Relaxed structures: Ni3GeTe2

In Ni3GeTe2, every Ni atom was replaced by Co or Cu. Each began in the structure of Ni3GeTe2, and the atoms and the lattice relaxed within its symmetry.

Ni3GeTe2 (P63/mmc), relaxed in r2SCAN+rVV10 (VASP):
{"group": "P6_3/mmc", "cell": {"a": 3.907, "c": 16.419}, "sites": [["Ge", "2d", "1/3", "2/3", 0.75], ["Ni", "2c", "1/3", "2/3", 0.25], ["Ni", "4e", 0, 0, 0.1686], ["Te", "4f", "1/3", "2/3", 0.0934]]}

Ni3GeTe2 (P63/mmc), relaxed in vdW-DF3-opt2 (Quantum ESPRESSO):
{"group": "P6_3/mmc", "cell": {"a": 3.927, "c": 16.22}, "sites": [["Ge", "2d", "1/3", "2/3", 0.75], ["Ni", "2c", "1/3", "2/3", 0.25], ["Ni", "4e", 0, 0, 0.1676], ["Te", "4f", "1/3", "2/3", 0.0892]]}

Co3GeTe2 (P63/mmc), spin-polarized, relaxed in rev-vdW-DF2 (VASP):
{"group": "P6_3/mmc", "cell": {"a": 3.906, "c": 16.112}, "sites": [["Co", "2c", "1/3", "2/3", 0.25], ["Co", "4e", 0, 0, 0.1707], ["Ge", "2d", "1/3", "2/3", 0.75], ["Te", "4f", "1/3", "2/3", 0.0921]]}

Cu3GeTe2 (P63/mmc), unstable to distortion according to a learned potential, relaxed in rev-vdW-DF2 (VASP):
{"group": "P6_3/mmc", "cell": {"a": 4.18, "c": 15.823}, "sites": [["Cu", "2c", "1/3", "2/3", 0.25], ["Cu", "4e", 0, 0, 0.1624], ["Ge", "2d", "1/3", "2/3", 0.75], ["Te", "4f", "1/3", "2/3", 0.0841]]}

Cu3GeTe2 (P63/mmc), unstable to distortion according to a learned potential, relaxed in vdW-DF3-opt2 (Quantum ESPRESSO):
{"group": "P6_3/mmc", "cell": {"a": 4.157, "c": 15.746}, "sites": [["Cu", "2c", "1/3", "2/3", 0.25], ["Cu", "4e", 0, 0, 0.163], ["Ge", "2d", "1/3", "2/3", 0.75], ["Te", "4f", "1/3", "2/3", 0.0827]]}

Cu3GeTe2 (P63/mmc), held on the lattice of Ni3GeTe2, relaxed in r2SCAN+rVV10 (VASP):
{"group": "P6_3/mmc", "cell": {"a": 3.907, "c": 16.419}, "sites": [["Cu", "2c", "1/3", "2/3", 0.25], ["Cu", "4e", 0, 0, 0.1641], ["Ge", "2d", "1/3", "2/3", 0.75], ["Te", "4f", "1/3", "2/3", 0.0821]]}

Cu3GeTe2 (P63/mmc), held on the lattice of Ni3GeTe2, relaxed in rev-vdW-DF2 (VASP):
{"group": "P6_3/mmc", "cell": {"a": 3.934, "c": 16.248}, "sites": [["Cu", "2c", "1/3", "2/3", 0.25], ["Cu", "4e", 0, 0, 0.1621], ["Ge", "2d", "1/3", "2/3", 0.75], ["Te", "4f", "1/3", "2/3", 0.0778]]}
